Crystal record: W2MnS4Se2 (P3m1)

W2MnS4Se2 was modelled from W2CrS4Se2 (P3m1) by replacing Cr by Mn.

We optimised the atoms and lattice with plane-wave r2SCAN+rVV10 in our DFT code, keeping the symmetry. For comparison we relaxed it with rVV10 (our DFT code).

Computing times, on virtual CPUs of a shared Intel Xeon server
Method | k-points | One run
r2SCAN+rVV10 (our DFT code) | 11×11×2 | 2.9 min on 4 CPUs
r2SCAN+rVV10 (VASP) | 11×11×2 | not given
rVV10 (our DFT code) | 11×11×2 | 2.2 min on 2 CPUs
r2SCAN (VASP) | 11×11×2 | not given
TASK (VASP) | 11×11×2 | not given
HSE12 (our DFT code) | 6×6×1 | 4.1 min on 2 CPUs
HSE06 (our DFT code) | 10×10×2 | 4.5 min on 8 CPUs
PBEsol+DMFT (w2dynamics) | 12×12×2 | not given
One run is the wall time to compute the 9-atom cell from scratch, at fixed geometry with those k-points, plus any analysis of its bands, orbitals and charges, which differs between methods. DMFT's k-points and times are for primitive cells, which can have fewer atoms, and one run covers its bands and all the iterations of its loop.

r2SCAN+rVV10 tends to overstate a metal's moments. The formation energy's elemental references include antiferromagnetic fcc Mn and the S8 molecule. The density of states is a broadened average over interpolated bands, and can be 20% or more from the value at the Fermi level itself. Bulk W2MnS4Se2 was computed with parallel spins. At its relaxed geometry under rVV10, the lower of two antiparallel starts ends about 65 meV per magnetic atom lower, so the moment, gap and stability given are not the ground state's. That test may not hold for r2SCAN+rVV10, which finds much larger moments.

data_W2MnS4Se2
_symmetry_space_group_name_H-M 'P3m1'
_symmetry_Int_Tables_number 156
_cell_length_a 3.22
_cell_length_b 3.22
_cell_length_c 19.45
_cell_angle_alpha 90
_cell_angle_beta 90
_cell_angle_gamma 120
loop_
_atom_site_label
_atom_site_fract_x
_atom_site_fract_y
_atom_site_fract_z
S1 0 0 0.5919
S2 0 0 0.7509
S3 0.3333 0.6667 0.2729
S4 0.3333 0.6667 0.4319
Mn1 0 0 0.9996
Se1 0.3333 0.6667 0.0829
Se2 0.3333 0.6667 0.9165
W1 0 0 0.3524
W2 0.3333 0.6667 0.6714

Property | Method and value
Formation energy (eV/atom) | r2SCAN+rVV10 gives −0.797, rVV10 gives −0.682
Spin moment per atom (μB) | r2SCAN+rVV10 gives 0.33, rVV10 gives 0.11
Volume per atom (Å³) | r2SCAN+rVV10 gives 19.40, rVV10 gives 19.40
Density of states at E_F (states/eV per atom) | r2SCAN+rVV10 gives 0.16, rVV10 gives 0.24

It has no band gap in r2SCAN+rVV10, and the states at the Fermi level are mainly Se p and Mn d. It has none in HSE06 either. Dynamical mean-field theory (PBEsol+DMFT in w2dynamics; U = 6 eV and J = 0.76 eV on Mn d; a static U of 3 eV on S p and 3 eV on Se p) describes the paramagnet at 600 K. Such results depend on U and J, and some true Mott insulators stay metals. The paramagnet is a bad metal, in which d electrons of Mn scatter too strongly to form quasiparticles, so it has no mass enhancement. It has unscreened d moments of up to 2.3 μB.